Trigonal CdMnSeTe from first principles

This crystal was modelled from CdMnSTe (P3m1; itself made from CdTe by substitution) by replacing S by Se.

Method
The geometry is from PBE (Quantum ESPRESSO, 100 Ry cutoff) under symmetry constraints. Single-point runs followed with r2SCAN (VASP). Values from the machine-learned potential MACE-MPA-0 follow a separate relaxation.

Computing times, on virtual CPUs of a shared server
Method | k-points | One run
PBE (Quantum ESPRESSO) | 10×10×5 | 2.7 min on 16 CPUs
r2SCAN (VASP) | 10×10×5 | not given
MACE-MPA-0 | n/a | under 1 s on 1 CPU
One run is the wall time to compute the 4-atom cell from scratch, at fixed geometry with those k-points, plus any analysis of its bands, orbitals and charges, which differs between methods.

The density of states is a broadened average over interpolated bands, and can be 20% or more from the value at the Fermi level itself. The orbitals' densities at the program's own Fermi level add up to more than the PBE density of states. Two such values in three are over 10% too low, and some by half. Spin-orbit coupling is left out of the properties listed below, though the crystal holds Te. The formation energy's elemental references include antiferromagnetic fcc Mn. The spins were started parallel, and another order may lie lower.

Structure
The crystal is trigonal (P3m1). Its primitive cell in POSCAR format:
CdMnSeTe
1.0
4.4479 0 0
-2.224 3.852 0
0 0 7.2341
Se Mn Cd Te
1 1 1 1
Direct
0.3333 0.6667 0.3652
0.3333 0.6667 0.0159
0.6667 0.3333 0.4868
0.6667 0.3333 0.8821

Properties
Property | Method and value
Band gap (eV) | PBE gives 0.00, r2SCAN gives 0.22
Formation energy (eV/atom) | PBE gives −0.416, MACE-MPA-0 gives −0.419
Spin moment per atom (μB) | PBE gives 1.25, r2SCAN gives 1.25
Volume per atom (Å³) | PBE gives 30.99, MACE-MPA-0 gives 31.48
Bulk modulus (GPa) | MACE-MPA-0 gives 41
Density of states at E_F (states/eV per atom) | PBE gives 0.03

It has no band gap in PBE, and the states at the Fermi level are mainly Te p and Mn d. In VASP, PBE gives a formation energy of −0.370 eV/atom.

Stability
At 0 K, MACE-MPA-0 finds no imaginary vibration in a supercell of 16 atoms.